Monoclinic GdInCl6 from first principles

This crystal was derived from YInCl6 (C2) by rearranging the Y and In atoms into a pattern of space group C2/c, then replacing Y by Gd.

The geometry is from rev-vdW-DF2 (VASP, 500 eV cutoff) under symmetry constraints. Single-point runs followed with the hybrid HSE06+D3(BJ) (VASP).

Computing times, on virtual CPUs of a shared Intel Xeon server
Method | k-points | One run
rev-vdW-DF2 (VASP) | 4×3×3 | 5 min on 16 CPUs
r2SCAN+D3(BJ) (VASP) | 4×3×3 | 11 min on 8 CPUs
Hartree-Fock (VASP) | 2×2×2 | 17 min on 16 CPUs
HSE06+D3(BJ) (VASP) | 2×2×2 | 14 min on 16 CPUs
One run is the wall time to compute the 16-atom cell from scratch, at fixed geometry with those k-points, plus any analysis of its bands, orbitals and charges, which differs between methods.

rev-vdW-DF2: Without U the 4f levels lie too near the Fermi level. HSE06+D3(BJ): An open 4f shell can settle in one of several states. The spins were started parallel, and another order may lie lower.

The crystal is monoclinic (C2/c). Its primitive cell in extended XYZ format, in Å:
16
Lattice="-6.6213 0 0.0025 1.0763 -5.8104 5.9283 1.0763 5.8104 5.9283" pbc="T T T"
Cl -4.581 -3.641 7.434
Cl -1.27 1.797 7.432
Cl -3.199 1.797 4.427
Cl 0.112 -3.641 4.426
Cl -3.407 -1.802 4.517
Cl -0.049 4.066 4.438
Cl -4.42 4.066 7.421
Cl -1.062 -1.802 7.342
Cl -2.185 -0.101 1.492
Cl -4.372 -0.043 7.343
Cl -0.096 -0.043 4.516
Cl -2.283 -0.101 10.367
Gd 1.076 -5.642 5.928
Gd -2.234 3.797 5.93
In -2.234 -0.031 5.93
In 1.076 -1.814 5.928

Property | rev-vdW-DF2 | HSE06+D3(BJ)
Band gap (eV) | 2.58 | 4.90
Formation energy (eV/atom) | −1.839 | n/a
Spin moment per atom (μB) | 0.88 | 0.88
Volume per atom (Å³) | 28.51 | n/a

In rev-vdW-DF2 the valence edge is mainly Cl p; the conduction edge is mainly Gd f. Hartree-Fock typically makes a semiconductor's gap 5.9 eV too wide. Hartree-Fock in the program VASP disagrees on the band gap, giving 12.36 eV.

At 0 K, the machine-learned potential MACE-MPA-0+D3(BJ) finds no imaginary vibration in a supercell of 32 atoms.